Cubic Ti8Ge7C from first principles

Ti8Ge7C was derived from SiC (F-43m) by replacing 87.5% of the C by Ge in an ordered pattern, then replacing Si by Ti.

We optimised the atoms and lattice with plane-wave PBEsol in GPAW, keeping the symmetry. For comparison we relaxed it with the machine-learned potential PET-OMat-S.

Computing times, on virtual CPUs of a shared server
Method | k-points | One run
PBEsol (GPAW) | 6×6×6 | 4.5 min on 8 CPUs
PET-OMat-S | n/a | under 1 s on 1 CPU
One run is the wall time to compute the 16-atom cell from scratch, at fixed geometry with those k-points, plus any analysis of its bands, orbitals and charges, which differs between methods.

A machine-learned potential finds that this structure, once disturbed, distorts and gains at least 706 meV per atom. The formation energy's elemental references include diamond-cubic C.

The crystal is cubic (F-43m). Its primitive cell in extended XYZ format, in Å:
16
Lattice="-3.925 -3.925 5.5507 0 -7.8499 0 3.925 -3.925 5.5507" pbc="T T T"
Ge 0 0 0
Ge 1.792 -2.133 2.775
Ge 0 -3.925 0.241
Ge 1.792 -5.717 2.775
Ge -1.792 -2.133 2.775
Ge 0 -3.925 5.309
Ge -1.792 -5.717 2.775
C 0 -7.85 5.551
Ti 0 -6.234 4.408
Ti 1.616 -7.85 6.693
Ti 0 -9.465 4.408
Ti 1.856 -11.775 7.014
Ti -1.616 -7.85 6.693
Ti 0 -9.919 9.638
Ti -1.856 -11.775 7.014
Ti 0 -13.631 9.638

Formation energy (eV/atom): PBEsol gives 0.366, PET-OMat-S gives 0.309
Volume per atom (Å³): PBEsol gives 21.38, PET-OMat-S gives 22.33
Highest TO phonon at Γ (cm⁻¹): PET-OMat-S gives 578

It has no band gap in PBEsol.

At 0 K, local-orbital PBEsol in the program CP2K finds it unstable, with imaginary vibration at the zone centre (down to 91i cm⁻¹). In PBEsol it is unstable against its elements.